Computed properties of Gd3GaO6 (R3)

Gd3GaO6 was derived from Ga2O3 (R-3c) by replacing 75% of the Ga by Gd in an ordered pattern.

How was it computed?
The DFT code relaxed the cell in PBEsol, with the DFT code's soft PAW datasets, plane waves to 420 eV, Gaussian smearing of 0.02 eV. A copy was also relaxed with the hybrid HSE06.

Computing times, on virtual CPUs of a shared AMD EPYC server
Method | k-points | One run
PBEsol | 6×6×6 | 2.3 min on 1 CPU
r2SCAN | 6×6×6 | 85 s on 1 CPU
r2SCANh | 3×3×3 | 83 s on 2 CPUs
HSE06 | 3×3×3 | 55 s on 2 CPUs
One run is the wall time to compute the 10-atom cell from scratch, at fixed geometry with those k-points, plus any analysis of its bands, orbitals and charges, which differs between methods. Semilocal runs correct the energies, forces and stresses of r2SCANh and HSE06 for a coarse k-mesh, and a single run's time leaves them out.

PBEsol: Without U the 4f levels lie too near the Fermi level. HSE06: An open 4f shell can settle in one of several states, which need not be the lowest. The HSE06 k-mesh is coarse, which can put its gap about 0.05 eV off. Bulk Gd3GaO6 was computed with parallel spins. At its relaxed geometry under PBEsol, the lower of two antiparallel starts ends within 15 meV per magnetic atom, so the true order is left open.

Where are the atoms?
The crystal is trigonal (R3). Its primitive cell in POSCAR format:
Gd3GaO6
1.0
2.8261 1.6317 4.825
-2.8261 1.6317 4.825
0 -3.2633 4.825
O Gd Ga
6 3 1
Direct
0.0318 0.4176 0.8002
0.9574 0.5092 0.2626
0.8002 0.0318 0.4176
0.2626 0.9574 0.5092
0.4176 0.8002 0.0318
0.5092 0.2626 0.9574
0.641 0.641 0.641
0.3673 0.3673 0.3673
0.8646 0.8646 0.8646
0.1484 0.1484 0.1484

What does the calculation predict?
Property | Method and value
Band gap (eV) | PBEsol gives 3.14, HSE06 gives 5.39
Formation energy (eV/atom) | PBEsol gives −3.042, HSE06 gives −3.040
Spin moment per atom (μB) | PBEsol gives 2.10, HSE06 gives 2.10
Volume per atom (Å³) | PBEsol gives 13.35, HSE06 gives 13.57

In PBEsol the valence edge is mainly O p and Gd f; the conduction edge is mainly Gd f.

What has been measured?
A sample of this composition has been made, with a cell that fits Cmc21 (quoted by Liu et al., 2004).

What is known of its stability?
At 0 K, PBEsol finds no imaginary vibration at the zone centre. Its PBEsol energy of mixing from Ga2O3 and Gd2O3 in the R-3c structure is +59 meV/atom.